InBAsSb (P4/mmm)

This crystal was derived from InGaAsSb (P4/mmm; itself made from InSb by substitution) by replacing Ga by B.

Method
We optimised the atoms and lattice with plane-wave r2SCAN in VASP, keeping the symmetry. For comparison we relaxed it with the hybrid HSE06 (VASP), PBEsol (VASP) and the machine-learned potential PET-MAD-S 1.6.

Computing times, on virtual CPUs of a shared Intel Xeon server
Method | k-points | One run
r2SCAN (VASP) | 9×9×6 | not given
r2SCAN (GPAW) | 9×9×6 | 2.2 min on 2 CPUs
PBEsol (VASP) | 9×9×6 | not given
OFR2 (VASP) | 9×9×6 | not given
SCAN (GPAW) | 9×9×6 | 2 min on 2 CPUs
HSE06 (VASP) | 8×8×6 | not given
HSE12 (VASP) | 8×8×6 | not given
PET-MAD-S 1.6 | n/a | under 1 s on 1 CPU
One run is the wall time to compute the 4-atom cell from scratch, at fixed geometry with those k-points, plus any analysis of its bands, orbitals and charges, which differs between methods. HSE06 (VASP) takes its exact exchange from every second k-point along each axis. HSE12 (VASP) takes its exact exchange from every second k-point along each axis.

A machine-learned potential finds that this structure, once disturbed, distorts and gains at least 512 meV per atom. HSE06 tends to make a metal's bands too wide and its moments too large, so a GGA is often nearer to measurement. The density of states is a broadened average over interpolated bands, and can be 20% or more from the value at the Fermi level itself.

Properties
Property | r2SCAN | HSE06 | PBEsol | PET-MAD-S 1.6
Formation energy (eV/atom) | 0.769 | 0.833 | 0.764 | 0.768
Volume per atom (Å³) | 20.68 | 20.36 | 20.10 | 20.79
Bulk modulus (GPa) | 76 | n/a | 80 | 75
Density of states at E_F (states/eV per atom) | 0.47 | 0.37 | 0.46 | n/a
Shear modulus (GPa) | 34 | n/a | n/a | 29
Debye temperature from elasticity (K) | 280 | n/a | n/a | 259
Highest phonon at Γ (cm⁻¹) | n/a | n/a | 224 | 208

It has no band gap in r2SCAN. It has none in HSE06 or HSE12 either.

Stability
At 0 K, PBEsol finds it unstable, with imaginary vibration at the zone centre (down to 321i cm⁻¹). In r2SCAN it is unstable against its elements.

Structure
The crystal is tetragonal (P4/mmm). Its primitive cell in JSON:
{"lattice_angstrom": [[3.7664, 0.0, 0.0], [0.0, 3.7664, 0.0], [0.0, 0.0, 5.8302]], "species": ["B", "As", "In", "Sb"], "fractional": [[0.0, 0.0, 0.0], [0.0, 0.0, 0.5], [0.5, 0.5, 0.5], [0.5, 0.5, 0.0]]}